Relaxed structures: Ti3W3Al2C4

In Ti3W3Al2C4, every W atom was replaced by V, Mo or Ta. Each began in the structure of Ti3W3Al2C4, and the atoms and the lattice relaxed within its symmetry.

Ti3W3Al2C4 (P-3m1), relaxed in r2SCAN (VASP):
{"group": "P-3m1", "cell": {"a": 3.018, "c": 18.699}, "sites": [["Al", "2c", 0, 0, 0.2498], ["C", "2d", "1/3", "2/3", 0.5697], ["C", "2d", "1/3", "2/3", 0.9315], ["Ti", "1a", 0, 0, 0], ["Ti", "2d", "1/3", "2/3", 0.3702], ["W", "1b", 0, 0, 0.5], ["W", "2d", "1/3", "2/3", 0.1341]]}

Ti3W3Al2C4 (P-3m1), relaxed in LDA (SIESTA):
{"group": "P-3m1", "cell": {"a": 2.988, "c": 18.481}, "sites": [["Al", "2c", 0, 0, 0.2504], ["C", "2d", "1/3", "2/3", 0.5701], ["C", "2d", "1/3", "2/3", 0.9318], ["Ti", "1a", 0, 0, 0], ["Ti", "2d", "1/3", "2/3", 0.3702], ["W", "1b", 0, 0, 0.5], ["W", "2d", "1/3", "2/3", 0.134]]}

Ti3V3Al2C4 (P-3m1), relaxed in r2SCAN (VASP):
{"group": "P-3m1", "cell": {"a": 2.989, "c": 18.153}, "sites": [["Al", "2c", 0, 0, 0.2466], ["C", "2d", "1/3", "2/3", 0.5662], ["C", "2d", "1/3", "2/3", 0.9274], ["Ti", "1a", 0, 0, 0], ["Ti", "2d", "1/3", "2/3", 0.3721], ["V", "1b", 0, 0, 0.5], ["V", "2d", "1/3", "2/3", 0.1296]]}

Ti3V3Al2C4 (P-3m1), relaxed in PBE (VASP):
{"group": "P-3m1", "cell": {"a": 3.001, "c": 18.185}, "sites": [["Al", "2c", 0, 0, 0.2467], ["C", "2d", "1/3", "2/3", 0.5662], ["C", "2d", "1/3", "2/3", 0.9278], ["Ti", "1a", 0, 0, 0], ["Ti", "2d", "1/3", "2/3", 0.3726], ["V", "1b", 0, 0, 0.5], ["V", "2d", "1/3", "2/3", 0.129]]}

Ti3V3Al2C4 (P-3m1), relaxed in LDA (SIESTA):
{"group": "P-3m1", "cell": {"a": 2.956, "c": 17.923}, "sites": [["Al", "2c", 0, 0, 0.2468], ["C", "2d", "1/3", "2/3", 0.5662], ["C", "2d", "1/3", "2/3", 0.9278], ["Ti", "1a", 0, 0, 0], ["Ti", "2d", "1/3", "2/3", 0.3721], ["V", "1b", 0, 0, 0.5], ["V", "2d", "1/3", "2/3", 0.1294]]}

Ti3Mo3Al2C4 (P-3m1), relaxed in r2SCAN (VASP):
{"group": "P-3m1", "cell": {"a": 3.026, "c": 18.635}, "sites": [["Al", "2c", 0, 0, 0.2491], ["C", "2d", "1/3", "2/3", 0.5704], ["C", "2d", "1/3", "2/3", 0.9314], ["Mo", "1b", 0, 0, 0.5], ["Mo", "2d", "1/3", "2/3", 0.1335], ["Ti", "1a", 0, 0, 0], ["Ti", "2d", "1/3", "2/3", 0.3706]]}

Ti3Mo3Al2C4 (P-3m1), relaxed in PBE (VASP):
{"group": "P-3m1", "cell": {"a": 3.036, "c": 18.649}, "sites": [["Al", "2c", 0, 0, 0.2492], ["C", "2d", "1/3", "2/3", 0.5703], ["C", "2d", "1/3", "2/3", 0.9314], ["Mo", "1b", 0, 0, 0.5], ["Mo", "2d", "1/3", "2/3", 0.1329], ["Ti", "1a", 0, 0, 0], ["Ti", "2d", "1/3", "2/3", 0.3709]]}

Ti3Mo3Al2C4 (P-3m1), relaxed in LDA (SIESTA):
{"group": "P-3m1", "cell": {"a": 2.995, "c": 18.386}, "sites": [["Al", "2c", 0, 0, 0.2495], ["C", "2d", "1/3", "2/3", 0.5706], ["C", "2d", "1/3", "2/3", 0.9316], ["Mo", "1b", 0, 0, 0.5], ["Mo", "2d", "1/3", "2/3", 0.1334], ["Ti", "1a", 0, 0, 0], ["Ti", "2d", "1/3", "2/3", 0.3704]]}

Ti3Ta3Al2C4 (P-3m1), relaxed in r2SCAN (VASP):
{"group": "P-3m1", "cell": {"a": 3.095, "c": 18.734}, "sites": [["Al", "2c", 0, 0, 0.2512], ["C", "2d", "1/3", "2/3", 0.5714], ["C", "2d", "1/3", "2/3", 0.9317], ["Ta", "1b", 0, 0, 0.5], ["Ta", "2d", "1/3", "2/3", 0.132], ["Ti", "1a", 0, 0, 0], ["Ti", "2d", "1/3", "2/3", 0.3698]]}

Ti3Ta3Al2C4 (P-3m1), relaxed in PBE (VASP):
{"group": "P-3m1", "cell": {"a": 3.106, "c": 18.764}, "sites": [["Al", "2c", 0, 0, 0.2515], ["C", "2d", "1/3", "2/3", 0.5714], ["C", "2d", "1/3", "2/3", 0.9319], ["Ta", "1b", 0, 0, 0.5], ["Ta", "2d", "1/3", "2/3", 0.1317], ["Ti", "1a", 0, 0, 0], ["Ti", "2d", "1/3", "2/3", 0.3703]]}

Ti3Ta3Al2C4 (P-3m1), relaxed in LDA (SIESTA):
{"group": "P-3m1", "cell": {"a": 3.06, "c": 18.486}, "sites": [["Al", "2c", 0, 0, 0.2515], ["C", "2d", "1/3", "2/3", 0.5717], ["C", "2d", "1/3", "2/3", 0.9321], ["Ta", "1b", 0, 0, 0.5], ["Ta", "2d", "1/3", "2/3", 0.1319], ["Ti", "1a", 0, 0, 0], ["Ti", "2d", "1/3", "2/3", 0.37]]}
